Sr11Co2Si10 (C2/m)

The starting structure is that of Sr11Mg2Si10 (C2/m), with Mg replaced by Co.

VASP relaxed the atoms and the lattice in PBE, with PBE PAW potentials (Si, Co, Sr_sv), a 520 eV cutoff, Gaussian smearing of 0.1 eV and 6×6×6 k-points along the computed cell's own vectors. The spins are collinear and spin–orbit coupling is left out, so no moment has an orbital part. An atom's moment is the part within a sphere round it, so the atoms' moments needn't add up to the cell's. In a test, a search of spin orders like the one below ended with antiparallel spins for three in four known antiferromagnets, and with parallel ones for seven in eight ferromagnets.

Computing times, on virtual CPUs of a shared Intel Xeon server
Method | k-points | Work | Runs | Total CPU time
PBE (VASP) | 6×6×6 | 1 cell of 23 atoms, relaxed | 4 | 25 h
A total includes any relaxation, mostly from another method's geometry, and further runs for band edges, spin states, other properties or references, whose cells and meshes can differ.

A machine-learned potential finds that the relaxed structure, once disturbed, distorts and gains about 16 meV per atom or more. The PBE formation energy is against the pure elements, each relaxed by the same method, and has no fitted corrections. In a test on known compounds, such values lay typically 0.05 eV per atom from measured enthalpies, and over 0.18 in one case of ten. It doesn't show whether the crystal is stable against other compounds.

The crystal is monoclinic, C2/m (No. 12), with a = 19.408 Å, b = 4.628 Å, c = 14.498 Å, β = 110.6°. These and the sites are of the conventional cell, and the computed one has 23 atoms.

Element | Site | Position | Spin moment in PBE (μB)
Si | 4i | 0.1710, 0, 0.5901 | 0.00
Si | 4i | 0.6144, 0, 0.2315 | 0.00
Si | 4i | 0.7434, 0, 0.2322 | 0.00
Si | 4i | 0.0430, 0, 0.5849 | 0.00
Si | 4i | 0.3235, 0, 0.0573 | 0.00
Co | 4i | 0.7773, 0, 0.0815 | 0.00
Sr | 4i | 0.2075, 0, 0.3736 | 0.00
Sr | 4i | 0.0152, 0, 0.8020 | 0.00
Sr | 4i | 0.3598, 0, 0.2769 | 0.00
Sr | 4i | 0.4238, 0, 0.5556 | 0.00
Sr | 4i | 0.1618, 0, 0.0926 | 0.00
Sr | 2b | 0, 1/2, 0 | 0.00

Property | Method and value
Net spin moment of the 23-atom cell | PBE gives 0.00 μB
Formation energy | PBE gives −0.341 eV/atom
Volume | PBE gives 26.51 Å³ per atom

In PBE the state given has no atom with a moment of 0.1 μB or more, and no gap or one of under 0.1 eV. Its spins started with sizes of 2.5 μB on Co. The crystal was first relaxed from a start with parallel spins, and one other pattern of signs was then tried at that geometry. The first state is the one given. The other had antiparallel spins that cancel, and lay within 1 meV per atom of Co of it, above or below. So small a difference leaves the true order open. The relaxation kept the symmetry of the atoms and their starting spins. Any distortions of under 0.02 Å were then averaged out.